Computed properties of ZnHg5S6 (Pm)

ZnHg5S6 was modelled from CdHg5Te6 (Pm; itself made from HgTe by substitution) by replacing Te by S, then replacing Cd by Zn.

How was it computed?
The geometry is from PBE (our DFT code, 420 eV cutoff) under symmetry constraints. Values from the machine-learned potential SevenNet-l3i5+D3(BJ) follow a separate relaxation.

Computing times, on virtual CPUs of a shared Intel Xeon (Granite Rapids) server
Method | k-points | One run
PBE (our DFT code) | 4×6×3 | 3.3 min on 1 CPU
r2SCAN (our DFT code) | 4×6×3 | 2.2 min on 1 CPU
SevenNet-l3i5+D3(BJ) | n/a | under 1 s on 1 CPU
One run is the wall time to compute the 12-atom cell from scratch, at fixed geometry with those k-points, plus any analysis of its bands, orbitals and charges, which differs between methods.

The formation energy's elemental references include the S8 molecule.

Where are the atoms?
Monoclinic, Pm (No. 6), with a = 7.228 Å, b = 4.159 Å, c = 10.238 Å, β = 90.2°
Zn 1b (0.832, 1/2, 0.3326)
S 1a (0.981, 0, 0.2643), 1b (0.165, 1/2, 0.9222), 1a (0.330, 0, 0.5839), 1b (0.520, 1/2, 0.2532), 1a (0.670, 0, 0.9084), 1b (0.836, 1/2, 0.5637)
Hg 1a (0.995, 0, 0.0129), 1b (0.162, 1/2, 0.6713), 1a (0.332, 0, 0.3317), 1b (0.505, 1/2, 0.9999), 1a (0.671, 0, 0.6558)

Zn has 4 S at 2.37 to 2.44 Å; Hg has 4 S at 2.57 to 2.63 Å.

What does the calculation predict?
Property | PBE | SevenNet-l3i5+D3(BJ)
Formation energy (eV/atom) | −0.249 | −0.313
Volume per atom (Å³) | 25.64 | 24.80
Bulk modulus (GPa) | n/a | 58

It has no band gap in PBE. Local-orbital PBE+D3(BJ) in the program SIESTA disagrees on the formation energy, giving −0.434 eV/atom.

What is known of its stability?
At 0 K, SevenNet-l3i5+D3(BJ) finds no imaginary vibration in a supercell of 24 atoms.